Computed properties of RhAuNiGa (F-43m)

This crystal was modelled from RhPtNiGa (F-43m) by replacing Pt by Au.

PBEsol: plane-wave DFT (our DFT code), gave the structure
HSE06: hybrid DFT (our DFT code), relaxed for itself
SevenNet-l3i5: machine-learned potential, relaxed for itself
r2SCAN: meta-GGA DFT (our DFT code), relaxed for itself

Computing times, on virtual CPUs of a shared AMD EPYC server
Method | k-points | One run
PBEsol (our DFT code) | 11×11×11 | 22 s on 1 CPU
r2SCAN (our DFT code) | 11×11×11 | 18 s on 1 CPU
MS0 (VASP) | 11×11×11 | not given
HSE06 (our DFT code) | 9×9×9 | 40 s on 4 CPUs
HSEsol (our DFT code) | 9×9×9 | 37 s on 4 CPUs
RPA@PBEsol (VASP) | n/a | not given
SevenNet-l3i5 | n/a | under 1 s on 1 CPU
PBEsol+DMFT (w2dynamics) | 18×18×18 | not given
One run is the wall time to compute the 4-atom cell from scratch, at fixed geometry with those k-points, plus any analysis of its bands, orbitals and charges, which differs between methods. The RPA's time for a cell covers about twenty starts of its program, on the primitive cell and several k-meshes, which count as one run. DMFT's k-points and times are for primitive cells, which can have fewer atoms, and one run covers its bands and all the iterations of its loop.

A machine-learned potential finds that this structure, once disturbed, distorts and gains at least 41 meV per atom. The properties listed below are for a state with no moment on Ni. The Fermi velocity is from interpolated bands, which at times puts it 10 to 20% too low. HSE06 tends to make a metal's bands too wide and its moments too large, so a GGA is often nearer to measurement. The density of states is a broadened average over interpolated bands, and can be 20% or more from the value at the Fermi level itself.

Property | PBEsol | HSE06 | SevenNet-l3i5 | r2SCAN
Formation energy (eV/atom) | −0.189 | −0.241 | −0.193 | −0.168
Volume per atom (Å³) | 13.61 | 13.75 | 14.46 | 13.79
Density of states at E_F (states/eV per atom) | 0.79 | 0.39 | n/a | 0.71
Highest phonon at Γ (cm⁻¹) | 194 | 203 | 182 | 190
Mean Fermi velocity (10⁵ m/s) | 3.2 | 5.7 | n/a | 3.5

It has no band gap in PBEsol, and the states at the Fermi level are mainly Ni d and Rh d. It has none in HSE06 or HSEsol either. Dynamical mean-field theory (PBEsol+DMFT in w2dynamics; U = 8.5 eV and J = 0.93 eV on Ni d; U = 4.5 eV and J = 0.67 eV on Rh d) describes the paramagnet at 600 K. Such results depend on U and J. The paramagnet is a Fermi liquid. It has a mass enhancement of 1.7 and no large unscreened d moment.

At 0 K, PBEsol finds it unstable against strain. The RPA's numerical error is about 5 meV per atom in a crystal with a clear gap and 15 in one without (40 in a magnetic metal), or at times three times that, so it doesn't resolve smaller differences. Its formation energies count from magnetic elements whose own energies can be 0.1 to 0.2 eV per atom off. In RPA@PBEsol (VASP), at the PBEsol geometry and so with some strain energy, this crystal's formation energy from the elements is −0.199 eV/atom.

The crystal is cubic (F-43m). Its primitive cell in POSCAR format:
RhAuNiGa
1.0
-3.0081 -2.1271 -2.1271
0 -4.2541 0
-3.0081 -2.1271 2.1271
Ni Ga Rh Au
1 1 1 1
Direct
0 0 0
0.5 0.5 0.5
0.75 0.75 0.75
0.25 0.25 0.25